Crystal record: SrMgHfTiO6 (Pmmm)

SrMgHfTiO6 was derived from Ba2HfTiO6 (Pmm2; itself made from BaTiO3 by substitution) by replacing 50% of the Ba by Sr in an ordered pattern, then replacing Ba by Mg.

Structure relaxed by PBE in the program ABINIT. Also run on that structure: PBEsol (GPAW). Relaxed separately: the machine-learned potential MACE-MPA-0.

Computing times, on virtual CPUs of a shared server
Method | k-points | One run
PBE (ABINIT) | 6×4×4 | 2.6 min on 16 CPUs
PBEsol (GPAW) | 6×4×4 | not given
MACE-MPA-0 | n/a | under 1 s on 1 CPU
One run is the wall time to compute the 10-atom cell from scratch, at fixed geometry with those k-points, plus any analysis of its bands, orbitals and charges, which differs between methods.

A machine-learned potential finds that this structure, once disturbed, distorts and gains at least 180 meV per atom.

The crystal is orthorhombic (Pmmm). Its primitive cell in extended XYZ format, in Å:
10
Lattice="0 0 4.0184 -5.6488 0 0 0 -5.6321 0" pbc="T T T"
O -1.387 -4.148 2.009
O -4.261 -4.148 2.009
O 0 -2.793 0
O -4.261 -1.439 2.009
O -1.387 -1.439 2.009
O -2.824 -5.609 0
Ti 0 -2.793 2.009
Sr 0 -5.609 0
Mg -2.824 -2.793 0
Hf -2.824 -5.609 2.009

Hf has 6 O at 2.01 to 2.05 Å; Ti has 6 O at 1.94 to 2.01 Å.

Property | Method and value
Band gap (eV) | PBEsol gives 2.03
Formation energy (eV/atom) | PBE gives −2.853, MACE-MPA-0 gives −3.041
Volume per atom (Å³) | PBE gives 12.78, MACE-MPA-0 gives 12.78
Harmonic-mean electron mass (m_e) | PBEsol gives 0.419
Highest TO phonon at Γ (cm⁻¹) | MACE-MPA-0 gives 837

At 0 K, PBE in the program VASP finds it unstable, with imaginary vibration at the zone centre (down to 247i cm⁻¹).